Relaxed structures: LiMgPtSn

In LiMgPtSn, every Mg atom was replaced by Al, Ag or Cd. Each began in the structure of LiMgPtSn, and the atoms and the lattice relaxed within its symmetry.

LiMgPtSn (F-43m), relaxed in r2SCAN (GPAW):
{"group": "F-43m", "cell": {"a": 6.451}, "sites": [["Li", "4c", 0.25, 0.25, 0.25], ["Mg", "4b", 0, 0, 0.5], ["Pt", "4d", 0.25, 0.25, 0.75], ["Sn", "4a", 0, 0, 0]]}

LiAlPtSn (F-43m), relaxed in LDA (Quantum ESPRESSO):
{"group": "F-43m", "cell": {"a": 6.293}, "sites": [["Al", "4b", 0, 0, 0.5], ["Li", "4c", 0.25, 0.25, 0.25], ["Pt", "4d", 0.25, 0.25, 0.75], ["Sn", "4a", 0, 0, 0]]}

LiCdPtSn (F-43m), relaxed in LDA (Quantum ESPRESSO):
{"group": "F-43m", "cell": {"a": 6.428}, "sites": [["Cd", "4b", 0, 0, 0.5], ["Li", "4c", 0.25, 0.25, 0.25], ["Pt", "4d", 0.25, 0.25, 0.75], ["Sn", "4a", 0, 0, 0]]}

LiAlPtSn (F-43m), held on the lattice of LiMgPtSn, relaxed in PBEsol (VASP):
{"group": "F-43m", "cell": {"a": 6.415}, "sites": [["Al", "4b", 0, 0, 0.5], ["Li", "4c", 0.25, 0.25, 0.25], ["Pt", "4d", 0.25, 0.25, 0.75], ["Sn", "4a", 0, 0, 0]]}

LiAlPtSn (F-43m), held on the lattice of LiMgPtSn, relaxed in LDA (Quantum ESPRESSO):
{"group": "F-43m", "cell": {"a": 6.347}, "sites": [["Al", "4b", 0, 0, 0.5], ["Li", "4c", 0.25, 0.25, 0.25], ["Pt", "4d", 0.25, 0.25, 0.75], ["Sn", "4a", 0, 0, 0]]}
